Crystal record: Au2Hg6S3O (Pmm2)

Au2Hg6S3O was built from InCu3O2 (Pmma; itself made from Cu2O by substitution) by replacing Cu by Hg, then replacing In by Tl, then replacing Tl by Au, then replacing 75% of the O by S in an ordered pattern.

Quantum ESPRESSO relaxed the cell in PBE+D3(BJ), with GBRV 1.5 ultrasoft PBE pseudopotentials, cutoffs of 40 Ry for the orbitals and 320 Ry for the density, and Gaussian smearing of 0.1 eV.

Computing times, on virtual CPUs of a shared server
Method | k-points | One run
PBE+D3(BJ) (Quantum ESPRESSO) | 5×5×7 | 2.7 min on 8 CPUs
One run is the wall time to compute the 12-atom cell from scratch, at fixed geometry with those k-points, plus any analysis of its bands, orbitals and charges, which differs between methods.

A machine-learned potential finds that this structure, once disturbed, distorts and gains at least 36 meV per atom. The density of states is a broadened average over interpolated bands, and can be 20% or more from the value at the Fermi level itself. The formation energy's elemental references include the S8 molecule.

{"space_group": "Pmm2 (No. 25)", "abc_angstrom": [6.732, 7.844, 5.153], "angles": [90, 90, 90], "sites": [["S", "1d", 0.5, 0.5, 0.7948], ["S", "1c", 0.5, 0, 0.8114], ["S", "1a", 0, 0, 0.1903], ["O", "1b", 0, 0.5, 0.1952], ["Hg", "2f", 0.2351, 0.5, 0.4727], ["Hg", "2h", 0.5, 0.2413, 0.1873], ["Hg", "2g", 0, 0.2615, 0.8386], ["Au", "2e", 0.2459, 0, 0.5056]]}

Property | PBE+D3(BJ)
Formation energy (eV/atom) | −0.014
Volume per atom (Å³) | 22.67
Density of states within 0.4 eV of E_F (states/eV per atom) | 0.37

It has no band gap in PBE+D3(BJ). Local-orbital LDA in the program SIESTA disagrees on the volume per atom, giving 19.87 Å³.